Computed properties of Si10GeCSn8 (P1)

This crystal was modelled from Si5GeSn4 (Cm; itself made from Si by substitution) by replacing 50% of the Ge by C in an ordered pattern.

Method
The geometry is from PBE (VASP, 520 eV cutoff). Values from r2SCAN+SOC (VASP) and the machine-learned potential PET-OMat-S follow a separate relaxation.

Computing times, on virtual CPUs of a shared server
Method | k-points | One run
PBE (VASP) | 3×3×2 | 7.2 min on 2 CPUs
r2SCAN+SOC (VASP) | 3×3×2 | 7.8 min on 16 CPUs
HSE06 (VASP) | 2×2×1 | 4 min on 6 CPUs
PET-OMat-S | n/a | under 1 s on 1 CPU
One run is the wall time to compute the 20-atom cell from scratch, at fixed geometry with those k-points, plus any analysis of its bands, orbitals and charges, which differs between methods.

The formation energy's elemental references include diamond-cubic C.

Structure
The crystal is triclinic (P1). Its primitive cell in POSCAR format:
Si10GeCSn8
1.0
1.6068 -4.099 -5.5845
1.608 4.1096 -5.5919
9.1619 -2.0559 5.5675
Si C Ge Sn
10 1 1 8
Direct
0.3843 0.8959 0.0234
0.8713 0.3969 0.0564
0.7394 0.7421 0.0138
0.2366 0.2481 0.0199
0.7567 0.5338 0.559
0.2571 0.0504 0.5782
0.3808 0.0816 0.3968
0.867 0.5454 0.3603
0.7361 0.9262 0.3854
0.2342 0.4283 0.3823
0.7704 0.3725 0.2069
0.2618 0.8662 0.2096
0.8517 0.7426 0.7912
0.3489 0.2581 0.8044
0.7609 0.174 0.8338
0.26 0.6722 0.8165
0.8729 0.1614 0.5861
0.3708 0.667 0.5768
0.8648 0.0215 0.1992
0.4241 0.4658 0.2

Properties
Property | PBE | r2SCAN+SOC | PET-OMat-S
Formation energy (eV/atom) | 0.213 | n/a | 0.209
Volume per atom (Å³) | 24.69 | 24.19 | 24.62
Bulk modulus (GPa) | n/a | n/a | 61

It has no band gap in PBE. The tight-binding model GFN1-xTB has no result, as it failed a test of convergence.

Stability
At 0 K, PET-OMat-S finds no imaginary vibration in a supercell of 80 atoms. In PBE it is unstable against its elements.